Relaxed structures: Sr3HfMn2O9

Biaxial strain was applied to Sr3HfMn2O9 in the (001) plane. Positive strain is tensile. The atoms and the rest of the lattice relaxed, so that the only stress is the imposed one.

Sr3HfMn2O9 (P4mm), spin-polarized, relaxed in PBEsol (VASP):
{"group": "P4mm", "cell": {"a": 3.942, "c": 11.492}, "sites": [["Hf", "1b", 0.5, 0.5, 0.4997], ["Mn", "1b", 0.5, 0.5, 0.1595], ["Mn", "1b", 0.5, 0.5, 0.8401], ["O", "1b", 0.5, 0.5, 0.3196], ["O", "1b", 0.5, 0.5, 0.6805], ["O", "1b", 0.5, 0.5, 0], ["O", "2c", 0, 0.5, 0.1613], ["O", "2c", 0, 0.5, 0.5006], ["O", "2c", 0, 0.5, 0.8389], ["Sr", "1a", 0, 0, 0.3176], ["Sr", "1a", 0, 0, 0.6818], ["Sr", "1a", 0, 0, 0.9997]]}

Sr3HfMn2O9 (P4mm), -0.75% biaxial strain in the (001) plane, spin-polarized, relaxed in r2SCAN (VASP):
{"group": "P4mm", "cell": {"a": 3.92, "c": 11.654}, "sites": [["Hf", "1b", 0.5, 0.5, 0.4969], ["Mn", "1b", 0.5, 0.5, 0.1584], ["Mn", "1b", 0.5, 0.5, 0.837], ["O", "1b", 0.5, 0.5, 0.0005], ["O", "1b", 0.5, 0.5, 0.3206], ["O", "1b", 0.5, 0.5, 0.6804], ["O", "2c", 0, 0.5, 0.1626], ["O", "2c", 0, 0.5, 0.5051], ["O", "2c", 0, 0.5, 0.8393], ["Sr", "1a", 0, 0, 0.3154], ["Sr", "1a", 0, 0, 0.6788], ["Sr", "1a", 0, 0, 0.9978]]}

Sr3HfMn2O9 (P4mm), -0.75% biaxial strain in the (001) plane, spin-polarized, relaxed in PBEsol (VASP):
{"group": "P4mm", "cell": {"a": 3.912, "c": 11.619}, "sites": [["Hf", "1b", 0.5, 0.5, 0.4938], ["Mn", "1b", 0.5, 0.5, 0.1546], ["Mn", "1b", 0.5, 0.5, 0.8356], ["O", "1b", 0.5, 0.5, 0.3202], ["O", "1b", 0.5, 0.5, 0.6824], ["O", "1b", 0.5, 0.5, 0.9999], ["O", "2c", 0, 0.5, 0.1624], ["O", "2c", 0, 0.5, 0.5128], ["O", "2c", 0, 0.5, 0.8413], ["Sr", "1a", 0, 0, 0.309], ["Sr", "1a", 0, 0, 0.6769], ["Sr", "1a", 0, 0, 0.9946]]}

Sr3HfMn2O9 (P4mm), -1.5% biaxial strain in the (001) plane, spin-polarized, relaxed in r2SCAN (VASP):
{"group": "P4mm", "cell": {"a": 3.89, "c": 11.786}, "sites": [["Hf", "1b", 0.5, 0.5, 0.493], ["Mn", "1b", 0.5, 0.5, 0.1553], ["Mn", "1b", 0.5, 0.5, 0.8344], ["O", "1b", 0.5, 0.5, 0.0015], ["O", "1b", 0.5, 0.5, 0.321], ["O", "1b", 0.5, 0.5, 0.682], ["O", "2c", 0, 0.5, 0.163], ["O", "2c", 0, 0.5, 0.5115], ["O", "2c", 0, 0.5, 0.8409], ["Sr", "1a", 0, 0, 0.3104], ["Sr", "1a", 0, 0, 0.6767], ["Sr", "1a", 0, 0, 0.9949]]}

Sr3HfMn2O9 (P4mm), -1.5% biaxial strain in the (001) plane, spin-polarized, relaxed in PBEsol (VASP):
{"group": "P4mm", "cell": {"a": 3.882, "c": 11.736}, "sites": [["Hf", "1b", 0.5, 0.5, 0.4915], ["Mn", "1b", 0.5, 0.5, 0.1528], ["Mn", "1b", 0.5, 0.5, 0.8341], ["O", "1b", 0.5, 0.5, 0.0004], ["O", "1b", 0.5, 0.5, 0.3204], ["O", "1b", 0.5, 0.5, 0.6835], ["O", "2c", 0, 0.5, 0.1624], ["O", "2c", 0, 0.5, 0.5165], ["O", "2c", 0, 0.5, 0.8424], ["Sr", "1a", 0, 0, 0.3056], ["Sr", "1a", 0, 0, 0.676], ["Sr", "1a", 0, 0, 0.9931]]}

Sr3HfMn2O9 (P4mm), -2.25% biaxial strain in the (001) plane, spin-polarized, relaxed in r2SCAN (VASP):
{"group": "P4mm", "cell": {"a": 3.861, "c": 11.933}, "sites": [["Hf", "1b", 0.5, 0.5, 0.4903], ["Mn", "1b", 0.5, 0.5, 0.1534], ["Mn", "1b", 0.5, 0.5, 0.8327], ["O", "1b", 0.5, 0.5, 0.0025], ["O", "1b", 0.5, 0.5, 0.3214], ["O", "1b", 0.5, 0.5, 0.6835], ["O", "2c", 0, 0.5, 0.163], ["O", "2c", 0, 0.5, 0.5154], ["O", "2c", 0, 0.5, 0.842], ["Sr", "1a", 0, 0, 0.3066], ["Sr", "1a", 0, 0, 0.6755], ["Sr", "1a", 0, 0, 0.9932]]}

Sr3HfMn2O9 (P4mm), -2.25% biaxial strain in the (001) plane, spin-polarized, relaxed in PBEsol (VASP):
{"group": "P4mm", "cell": {"a": 3.853, "c": 11.877}, "sites": [["Hf", "1b", 0.5, 0.5, 0.4895], ["Mn", "1b", 0.5, 0.5, 0.151], ["Mn", "1b", 0.5, 0.5, 0.833], ["O", "1b", 0.5, 0.5, 0.0011], ["O", "1b", 0.5, 0.5, 0.3208], ["O", "1b", 0.5, 0.5, 0.6849], ["O", "2c", 0, 0.5, 0.1622], ["O", "2c", 0, 0.5, 0.5196], ["O", "2c", 0, 0.5, 0.8433], ["Sr", "1a", 0, 0, 0.3025], ["Sr", "1a", 0, 0, 0.6754], ["Sr", "1a", 0, 0, 0.9917]]}

Sr3HfMn2O9 (P4mm), -2.25% biaxial strain in the (001) plane, other dimensions held, spin-polarized, relaxed in r2SCAN (VASP):
{"group": "P4mm", "cell": {"a": 3.861, "c": 11.593}, "sites": [["Hf", "1b", 0.5, 0.5, 0.4945], ["Mn", "1b", 0.5, 0.5, 0.1565], ["Mn", "1b", 0.5, 0.5, 0.8358], ["O", "1b", 0.5, 0.5, 0.0005], ["O", "1b", 0.5, 0.5, 0.3203], ["O", "1b", 0.5, 0.5, 0.6807], ["O", "2c", 0, 0.5, 0.1627], ["O", "2c", 0, 0.5, 0.5095], ["O", "2c", 0, 0.5, 0.84], ["Sr", "1a", 0, 0, 0.3138], ["Sr", "1a", 0, 0, 0.6772], ["Sr", "1a", 0, 0, 0.9963]]}

Sr3HfMn2O9 (P4mm), -2.25% biaxial strain in the (001) plane, other dimensions held, spin-polarized, relaxed in PBEsol (VASP):
{"group": "P4mm", "cell": {"a": 3.853, "c": 11.492}, "sites": [["Hf", "1b", 0.5, 0.5, 0.4929], ["Mn", "1b", 0.5, 0.5, 0.154], ["Mn", "1b", 0.5, 0.5, 0.8352], ["O", "1b", 0.5, 0.5, 0.3195], ["O", "1b", 0.5, 0.5, 0.6816], ["O", "1b", 0.5, 0.5, 0.9992], ["O", "2c", 0, 0.5, 0.1622], ["O", "2c", 0, 0.5, 0.5147], ["O", "2c", 0, 0.5, 0.8411], ["Sr", "1a", 0, 0, 0.3098], ["Sr", "1a", 0, 0, 0.6769], ["Sr", "1a", 0, 0, 0.9947]]}
